Relaxed structures: Ga3P2As

Biaxial strain was applied to Ga3P2As in the (0001) plane. Positive strain is tensile. Indices refer to the conventional cell of the ordered crystal (P3m1). On the cubic axes of the simpler crystal in which P and As aren't told apart, (0001) is of the type {111}. The atoms and the rest of the lattice relaxed, so that the only stress is the imposed one.

Ga3P2As (P3m1), -1.6% biaxial strain in the (0001) plane, relaxed in PBEsol (VASP):
{"group": "P3m1", "cell": {"a": 3.834, "c": 9.614}, "sites": [["As", "1a", 0, 0, 0.7518], ["Ga", "1a", 0, 0, 0.0058], ["Ga", "1b", "1/3", "2/3", 0.3324], ["Ga", "1c", "2/3", "1/3", 0.6583], ["P", "1b", "1/3", "2/3", 0.0874], ["P", "1c", "2/3", "1/3", 0.4143]]}

Ga3P2As (P3m1), -0.8% biaxial strain in the (0001) plane, relaxed in PBEsol (VASP):
{"group": "P3m1", "cell": {"a": 3.865, "c": 9.578}, "sites": [["As", "1a", 0, 0, 0.7512], ["Ga", "1a", 0, 0, 0.0063], ["Ga", "1b", "1/3", "2/3", 0.3329], ["Ga", "1c", "2/3", "1/3", 0.659], ["P", "1b", "1/3", "2/3", 0.0868], ["P", "1c", "2/3", "1/3", 0.4138]]}

Ga3P2As (P3m1), +0.8% biaxial strain in the (0001) plane, relaxed in PBEsol (VASP):
{"group": "P3m1", "cell": {"a": 3.928, "c": 9.509}, "sites": [["As", "1a", 0, 0, 0.7499], ["Ga", "1a", 0, 0, 0.0072], ["Ga", "1b", "1/3", "2/3", 0.334], ["Ga", "1c", "2/3", "1/3", 0.6603], ["P", "1b", "1/3", "2/3", 0.0858], ["P", "1c", "2/3", "1/3", 0.4128]]}

Ga3P2As (P3m1), +1.6% biaxial strain in the (0001) plane, relaxed in PBEsol (VASP):
{"group": "P3m1", "cell": {"a": 3.959, "c": 9.476}, "sites": [["As", "1a", 0, 0, 0.7493], ["Ga", "1a", 0, 0, 0.0076], ["Ga", "1b", "1/3", "2/3", 0.3344], ["Ga", "1c", "2/3", "1/3", 0.6609], ["P", "1b", "1/3", "2/3", 0.0853], ["P", "1c", "2/3", "1/3", 0.4124]]}

Ga3P2As (P3m1), +1.6% biaxial strain in the (0001) plane, other dimensions held, relaxed in PBEsol (VASP):
{"group": "P3m1", "cell": {"a": 3.959, "c": 9.544}, "sites": [["As", "1a", 0, 0, 0.7496], ["Ga", "1a", 0, 0, 0.0073], ["Ga", "1b", "1/3", "2/3", 0.3341], ["Ga", "1c", "2/3", "1/3", 0.6605], ["P", "1b", "1/3", "2/3", 0.0857], ["P", "1c", "2/3", "1/3", 0.4128]]}
